Crystal record: Y2In2Al3GaO12 (R3)

This crystal was modelled from ScInGa2O6 (R3; itself made from In2O3 by substitution) by replacing Sc by Y, then replacing 75% of the Ga by Al in an ordered pattern.

How was it computed?
We optimised the atoms and lattice with plane-wave PBEsol in VASP, keeping the symmetry. We then ran the hybrid HSE06@PBE (GPAW) on the result. For comparison we relaxed it with the machine-learned potential SevenNet-l3i5+D3(BJ).

Computing times, on virtual CPUs of a shared server
Method | k-points | One run
PBEsol (VASP) | 5×5×5 | not given
r2SCAN (GPAW) | 5×5×5 | 50 min on 8 CPUs
HSE06@PBE (GPAW) | 3×3×3 | 15 min on 6 CPUs
SevenNet-l3i5+D3(BJ) | n/a | 2.1 s on 1 CPU
One run is the wall time to compute the 20-atom cell from scratch, at fixed geometry with those k-points, plus any analysis of its bands, orbitals and charges, which differs between methods.

The HSE06@PBE k-mesh misses a band edge, which was reached by a step of 0.09 eV along the PBEsol bands.

Where are the atoms?
data_Y2In2Al3GaO12
_symmetry_space_group_name_H-M 'R3'
_symmetry_Int_Tables_number 146
_cell_length_a 5.293
_cell_length_b 5.293
_cell_length_c 27.3
_cell_angle_alpha 90
_cell_angle_beta 90
_cell_angle_gamma 120
loop_
_atom_site_label
_atom_site_fract_x
_atom_site_fract_y
_atom_site_fract_z
O1 0.0042 0.3278 0.2099
O2 0.3483 0.0058 0.0418
O3 0.0572 0.6445 0.2922
O4 0.2587 0.2798 0.1269
Y1 0 0 0.3154
Y2 0 0 0.8177
Al1 0 0 0.177
Al2 0 0 0.6762
Ga1 0 0 0.072
Al3 0 0 0.5745
In1 0 0 0.4274
In2 0 0 0.9272

What does the calculation predict?
Band gap (eV): PBEsol gives 3.16, HSE06@PBE gives 4.88
Formation energy (eV/atom): PBEsol gives −2.644, SevenNet-l3i5+D3(BJ) gives −2.600
Volume per atom (Å³): PBEsol gives 11.04, SevenNet-l3i5+D3(BJ) gives 11.19
Bulk modulus (GPa): SevenNet-l3i5+D3(BJ) gives 176

In PBEsol the gap is indirect; the valence edge is mainly O p.

What is known of its stability?
At 0 K, SevenNet-l3i5+D3(BJ) finds no imaginary vibration in a supercell of 80 atoms.